Magnetic moments of YMn4Ni3O12 (Im-3)

The starting structure is that of YFe4Cu3O12 (Im-3), with Fe replaced by Mn, and Cu replaced by Ni.

VASP relaxed the atoms and the lattice in PBE+U, with PBE PAW potentials (O, Mn_pv, Ni_pv, Y_sv), a 520 eV cutoff, Gaussian smearing of 0.05 eV, U = 3.9 eV on Mn d, U = 6.2 eV on Ni d and 5×5×5 k-points along the computed cell's own vectors. r2SCAN was run once at that geometry, with no U, from the same starting spins. The spins are collinear and spin–orbit coupling is left out, so no moment has an orbital part. An atom's moment is the part within a sphere round it, so the atoms' moments needn't add up to the cell's. In a test, such moments on V to Ni lay typically 0.2 to 0.4 μB from measured ordered moments. In a test, a search of spin orders like the one below ended with antiparallel spins for three in four known antiferromagnets, and with parallel ones for seven in eight ferromagnets.

Computing times, on virtual CPUs of a shared Intel Xeon server
Method | k-points | Work | Runs | Total CPU time
PBE+U (VASP) | 5×5×5 | 1 cell of 20 atoms, relaxed | 21 | 17 h
r2SCAN (VASP) | 5×5×5 | 1 cell of 20 atoms, fixed geometry | 1 | 21 min
A total includes any relaxation, mostly from another method's geometry, and further runs for band edges, spin states, other properties or references, whose cells and meshes can differ.

In a metal, r2SCAN tends to overstate moments. The PBE+U formation energy is against the pure elements, each relaxed by the same method but with no U on Mn or Ni. It includes the fitted corrections of Wang et al. (2021) that the Materials Project uses: −0.687 eV for each O, −1.668 eV for each Mn and −2.541 eV for each Ni. In a test on known compounds, such values lay typically 0.05 eV per atom from measured enthalpies, and over 0.18 in one case of ten. It doesn't show whether the crystal is stable against other compounds.

The crystal is cubic, Im-3 (No. 204), with a = 7.370 Å. These and the sites are of the conventional cell, and the computed one has 20 atoms.

Element | Site | Position | Spin moment in PBE+U (μB) | Spin moment in r2SCAN (μB)
O | 24g | 0, 0.1813, 0.2961 | −0.10 | −0.05
Mn | 8c | 1/4, 1/4, 1/4 | 3.34 | 3.11
Ni | 6b | 0, 0, 1/2 | −1.77 | −1.64
Y | 2a | 0, 0, 0 | 0.01 | 0.00

Property | Method and value
Net spin moment of the 20-atom cell | PBE+U gives 7.00 μB, r2SCAN gives 7.00 μB
Formation energy | PBE+U gives −1.900 eV/atom
Volume | PBE+U gives 10.01 Å³ per atom

In PBE+U the state given has antiparallel spins that don't cancel, and no gap or one of under 0.1 eV. Its spins started with sizes of 5 μB on Mn and 3 μB on Ni. The crystal was first relaxed from a start with parallel spins, and two other patterns of signs were then tried at that geometry. The lower lay 2 meV per atom of Mn or Ni below the first state, so it was relaxed in its turn and is the one given. The first had parallel spins, with a net moment of 19.00 μB for this cell. So small a difference leaves the true order open. The same was done from low starting moments on Ni, which ended 53 meV per atom higher, with no moment on Ni. The relaxation kept the symmetry of the atoms and their starting spins. Any distortions of under 0.02 Å were then averaged out.